Ta2VCo6Ni3 (R3m)

This crystal was derived from VCo2Ni (R-3m) by replacing 66.7% of the V by Ta in an ordered pattern.

The geometry is from r2SCAN (VASP, 500 eV cutoff) under symmetry constraints. Single-point runs followed with all-electron WC (FLEUR). Values from PBEsol (VASP) and the machine-learned potential SevenNet-0 follow a separate relaxation.

Computing times, on virtual CPUs of a shared Intel Xeon server
Method | k-points | One run
r2SCAN (VASP) | 8×8×8 | not given
PBEsol (VASP) | 8×8×8 | not given
WC (FLEUR) | 8×8×8 | 43 min on 8 CPUs
SevenNet-0 | n/a | under 1 s on 1 CPU
One run is the wall time to compute the 12-atom cell from scratch, at fixed geometry with those k-points, plus any analysis of its bands, orbitals and charges, which differs between methods.

r2SCAN tends to overstate a metal's moments. The density of states is a broadened average over interpolated bands, and can be 20% or more from the value at the Fermi level itself. The spins were started parallel, and another order may lie lower.

data_Ta2VCo6Ni3
_symmetry_space_group_name_H-M 'R3m'
_symmetry_Int_Tables_number 160
_cell_length_a 5.091
_cell_length_b 5.091
_cell_length_c 18.575
_cell_angle_alpha 90
_cell_angle_beta 90
_cell_angle_gamma 120
loop_
_atom_site_label
_atom_site_fract_x
_atom_site_fract_y
_atom_site_fract_z
Ta1 0 0 0.9992
V1 0 0 0.7857
Ta2 0 0 0.2181
Co1 0.0132 0.5066 0.2209
Co2 0.1755 0.351 0.1103
Ni1 0.5029 0.0058 0.0012

At 0 K, SevenNet-0 finds no imaginary vibration in a supercell of 48 atoms. Its r2SCAN energy of mixing from VCo2Ni and TaCo2Ni in the R-3m structure is +14 meV/atom.

Property | Method and value
Formation energy (eV/atom) | PBEsol gives −0.285, SevenNet-0 gives −0.254
Spin moment per atom (μB) | PBEsol gives 0.15, WC gives 0.11
Volume per atom (Å³) | PBEsol gives 11.31, SevenNet-0 gives 11.80
Bulk modulus (GPa) | SevenNet-0 gives 227
Density of states within 0.4 eV of E_F (states/eV per atom) | PBEsol gives 0.84, WC gives 0.87